Ta2ZrTiO8 (Pmm2)

Ta2ZrTiO8 was derived from Hf2ZrTiO8 (Pmm2; itself made from HfO2 by substitution) by replacing Hf by Ta.

How was it computed?
GPAW relaxed the cell in PBEsol, with GPAW's PBE PAW data sets, plane waves to 800 eV, Gaussian smearing of 0.1 eV. That geometry also served for RPBE+U (VASP; U = 4.2 eV on Ti d).

Computing times, on virtual CPUs of a shared server
Method | k-points | One run
PBEsol (GPAW) | 9×9×3 | 5.4 min on 8 CPUs
RPBE+U (VASP) | 9×9×3 | not given
SCAN (VASP) | 9×9×3 | not given
One run is the wall time to compute the 12-atom cell from scratch, at fixed geometry with those k-points, plus any analysis of its bands, orbitals and charges, which differs between methods.

A machine-learned potential finds that this structure, once disturbed, distorts and gains at least 74 meV per atom. PBEsol often misses the gap of magnetic compounds like this one. The spins were started parallel, and another order may lie lower.

Where are the atoms?
data_Ta2ZrTiO8
_symmetry_space_group_name_H-M 'Pmm2'
_symmetry_Int_Tables_number 25
_cell_length_a 3.501
_cell_length_b 3.519
_cell_length_c 10.083
_cell_angle_alpha 90
_cell_angle_beta 90
_cell_angle_gamma 90
loop_
_atom_site_label
_atom_site_fract_x
_atom_site_fract_y
_atom_site_fract_z
O1 0 0.5 0.35
O2 0.5 0 0.398
O3 0.5 0 0.1532
O4 0 0.5 0.1041
O5 0 0.5 0.8557
O6 0.5 0 0.9024
O7 0.5 0 0.6434
O8 0 0.5 0.5961
Ti1 0 0 0.9965
Zr1 0.5 0.5 0.7586
Ta1 0.5 0.5 0.2409
Ta2 0 0 0.5012

What does the calculation predict?
Formation energy (eV/atom): PBEsol gives −2.857
Spin moment per atom (μB): PBEsol gives 0.16, RPBE+U gives 0.08
Volume per atom (Å³): PBEsol gives 10.35

It has no band gap in PBEsol, and the states at the Fermi level are mainly Ta d and Ti d. In VASP, PBEsol converged to another spin state. Local-orbital PBE in the program CP2K has no result, as it didn't converge within the allowed steps.

What is known of its stability?
At 0 K, the machine-learned potential MACE-MPA-0 finds it unstable, with imaginary vibration at the zone centre (down to 172i cm⁻¹).